Monoclinic YSc3Cu4Si4 from first principles

YSc3Cu4Si4 was modelled from YCuSi (P63/mmc) by replacing 75% of the Y by Sc in an ordered pattern.

Method
Structure relaxed by r2SCAN in our DFT code. Relaxed separately: PBEsol (our DFT code), the machine-learned potential PET-OMat-S and BEEF-vdW (VASP).

Computing times, on virtual CPUs of a shared AMD EPYC server
Method | k-points | One run
r2SCAN (our DFT code) | 7×7×7 | 2.5 min on 1 CPU
PBEsol (our DFT code) | 7×7×7 | 92 s on 1 CPU
BEEF-vdW (VASP) | 7×7×7 | not given
PET-OMat-S | n/a | under 1 s on 1 CPU
One run is the wall time to compute the 12-atom cell from scratch, at fixed geometry with those k-points, plus any analysis of its bands, orbitals and charges, which differs between methods.

A machine-learned potential finds that this structure, once disturbed, distorts and gains at least 18 meV per atom. BEEF-vdW is a GGA with nonlocal correlation for dispersion forces, fitted with surface chemistry in mind. The density of states is a broadened average over interpolated bands, and can be 20% or more from the value at the Fermi level itself.

Properties
Property | r2SCAN | PBEsol | PET-OMat-S | BEEF-vdW
Formation energy (eV/atom) | −0.679 | −0.680 | −0.632 | −0.600
Volume per atom (Å³) | 16.57 | 16.07 | 16.60 | 16.73
Bulk modulus (GPa) | n/a | 111 | 100 | n/a
Density of states within 0.4 eV of E_F (states/eV per atom) | 0.40 | 0.46 | n/a | 0.44
Shear modulus (GPa) | n/a | 62 | 65 | n/a
Debye temperature from elasticity (K) | n/a | 459 | 471 | n/a

It has no band gap in r2SCAN.

Stability
At 0 K, r2SCAN finds it unstable, with imaginary vibration at the zone centre (down to 118i cm⁻¹).

Structure
The crystal is monoclinic, C2/m (No. 12), with a = 15.591 Å, b = 4.058 Å, c = 7.029 Å, β = 116.6°. Its sites are Si 4i (0.1292, 0, 0.799), 4i (0.6311, 0, 0.296); Cu 4i (0.3708, 0, 0.035), 4i (0.1405, 0, 0.473); Sc 2a (0, 0, 0), 4i (0.2490, 0, 0.243); Y 2d (0, 1/2, 1/2).